KBiSn2O6 (R3)

KBiSn2O6 was built from KBiTi2O6 (R3) by replacing Ti by Sn.

Structure relaxed by HSE06 in the program VASP. Relaxed separately: r2SCAN (VASP) and the machine-learned potential MACE-MPA-0.

Computing times, on virtual CPUs of a shared AMD EPYC server
Method | k-points | One run
HSE06 (VASP) | 2×2×2 | 7.2 min on 2 CPUs
r2SCAN (VASP) | 5×5×5 | 4.6 min on 1 CPU
DSH (VASP) | 3×3×3 | 5.8 min on 8 CPUs
HSE06+BSE (VASP) | 5×5×5 | 13 min on 16 CPUs
MACE-MPA-0 | n/a | under 1 s on 1 CPU
One run is the wall time to compute the 10-atom cell from scratch, at fixed geometry with those k-points, plus any analysis of its bands, orbitals and charges, which differs between methods. One run of DSH (VASP) leaves out the run for its permittivity. Semilocal runs correct the energies, forces and stresses of HSE06 (VASP) for a coarse k-mesh, and a single run's time leaves them out. The time of a method with +BSE in its name includes its semilocal bands and screening, but not the run whose gap it borrows.

Spin-orbit coupling is left out of the properties listed below, though the crystal holds Bi. Optical values are for the mean permittivity over polarisations, from direct transitions, broadened by 0.1 eV or more, and lack excitons, local fields and phonons. They have a k-mesh of their own (8×8×8), which can leave them a few per cent off. For HSE06 they come from its own bands, often on a coarser mesh. The onset of absorption is not the band gap. In tests on known crystals, it was typically 23% too low in PBEsol and 8% too low in r2SCAN, but 9% too high with the hybrid HSE06. In tests on transparent crystals, the index at 589 nm was typically 11% too high in PBEsol and 6% too high in r2SCAN, and 3 or 4% off with the hybrid HSE06. The HSE06 k-mesh is coarse, which can put its gap about 0.1 eV off.

data_KBiSn2O6
_symmetry_space_group_name_H-M 'R3'
_symmetry_Int_Tables_number 146
_cell_length_a 5.733
_cell_length_b 5.733
_cell_length_c 14.222
_cell_angle_alpha 90
_cell_angle_beta 90
_cell_angle_gamma 120
loop_
_atom_site_label
_atom_site_fract_x
_atom_site_fract_y
_atom_site_fract_z
O1 0.0255 0.5537 0.0201
O2 0.3344 0.0915 0.175
K1 0 0 0.0018
Sn1 0 0 0.2506
Sn2 0 0 0.7585
Bi1 0 0 0.4706

Sn has 6 O at 2.02 to 2.13 Å; Bi has 6 O at 2.27 to 2.49 Å.

Property | Method and value
Band gap (eV) | HSE06 gives 3.17, r2SCAN gives 2.46
Formation energy (eV/atom) | HSE06 gives −1.556, r2SCAN gives −1.735, MACE-MPA-0 gives −1.680
Volume per atom (Å³) | HSE06 gives 13.49, r2SCAN gives 13.56, MACE-MPA-0 gives 14.03
Onset of strong absorption (10 per μm), in eV | HSE06 gives 4.54, r2SCAN gives 3.72
Reflectance at 589 nm (%) | HSE06 gives 11.9, r2SCAN gives 14.7
Refractive index at 589 nm | HSE06 gives 2.05, r2SCAN gives 2.25

In HSE06 the gap is indirect; the conduction edge is mainly Sn s and O p. Excitons were added by the Bethe-Salpeter equation (HSE06+BSE, in VASP), on r2SCAN bands moved rigidly to the gap of HSE06. The equation's k-mesh and limited bands can put its refractive index 5% off, or 10% near the absorption edge. HSE06's gap is often 1 to 3 eV too narrow in a wide-gap crystal, and about 1 eV in a thin film, which puts the excitons too low by as much, and an index up to 15% too high. In HSE06+BSE, the mean refractive index at 589 nm is 2.33.

At 0 K, MACE-MPA-0 finds no imaginary vibration in a supercell of 80 atoms.